Hexagonal Fe3C2Ge from first principles

Fe3C2Ge was built from Ti3C2Ge (P63/mmc) by replacing Ti by Fe.

Method
Structure relaxed by PBEsol in the program VASP. Relaxed separately: the machine-learned potential PET-OMat-S and LAK (VASP).

Computing times, on virtual CPUs of a shared server
Method | k-points | One run
PBEsol (VASP) | 14×14×2 | 4.3 min on 4 CPUs
LAK (VASP) | 14×14×2 | 6.8 min on 16 CPUs
PET-OMat-S | n/a | under 1 s on 1 CPU
One run is the wall time to compute the 12-atom cell from scratch, at fixed geometry with those k-points, plus any analysis of its bands, orbitals and charges, which differs between methods.

The density of states is a broadened average over interpolated bands, and can be 20% or more from the value at the Fermi level itself. The formation energy's elemental references include diamond-cubic C. The spins were started parallel, and another order may lie lower.

Structure
data_Fe3C2Ge
_symmetry_space_group_name_H-M 'P63/mmc'
_symmetry_Int_Tables_number 194
_cell_length_a 2.938
_cell_length_b 2.938
_cell_length_c 15.412
_cell_angle_alpha 90
_cell_angle_beta 90
_cell_angle_gamma 120
loop_
_atom_site_label
_atom_site_fract_x
_atom_site_fract_y
_atom_site_fract_z
C1 0.6667 0.3333 0.0764
Fe1 0.3333 0.6667 0.1255
Fe2 0 0 0
Ge1 0 0 0.25

Properties
Property | PBEsol | PET-OMat-S | LAK
Formation energy (eV/atom) | 0.107 | 0.179 | n/a
Spin moment per atom (μB) | 0.30 | n/a | 0.58
Volume per atom (Å³) | 9.60 | 9.82 | n/a
Bulk modulus (GPa) | n/a | 176 | n/a
Density of states within 0.4 eV of E_F (states/eV per atom) | 0.76 | n/a | 0.48

It has no band gap in PBEsol, and the states at the Fermi level are mainly Fe d.

Stability
At 0 K, PET-OMat-S finds no imaginary vibration in a supercell of 48 atoms. In PBEsol it is unstable against its elements.